Relaxed structures: SiC

The crystal structure of SiC was changed from R3m to P63mc or zinc blende. The composition was held, and the atoms and the lattice relaxed within each structure's symmetry.

SiC (R3m), relaxed in WC (SIESTA):
{"group": "R3m", "cell": {"a": 3.095, "c": 60.721}, "sites": [["C", "3a", 0, 0, 0.0313], ["C", "3a", 0, 0, 0.1563], ["C", "3a", 0, 0, 0.2812], ["C", "3a", 0, 0, 0.4478], ["C", "3a", 0, 0, 0.5312], ["C", "3a", 0, 0, 0.6561], ["C", "3a", 0, 0, 0.7395], ["C", "3a", 0, 0, 0.9062], ["Si", "3a", 0, 0, 0.1249], ["Si", "3a", 0, 0, 0.2499], ["Si", "3a", 0, 0, 0.4166], ["Si", "3a", 0, 0, 0.5], ["Si", "3a", 0, 0, 0.6249], ["Si", "3a", 0, 0, 0.7083], ["Si", "3a", 0, 0, 0.8749], ["Si", "3a", 0, 0, 0.9999]]}

SiC (F-43m), relaxed in WC (SIESTA):
{"group": "F-43m", "cell": {"a": 4.38}, "sites": [["C", "4a", 0, 0, 0], ["Si", "4c", 0.25, 0.25, 0.25]]}
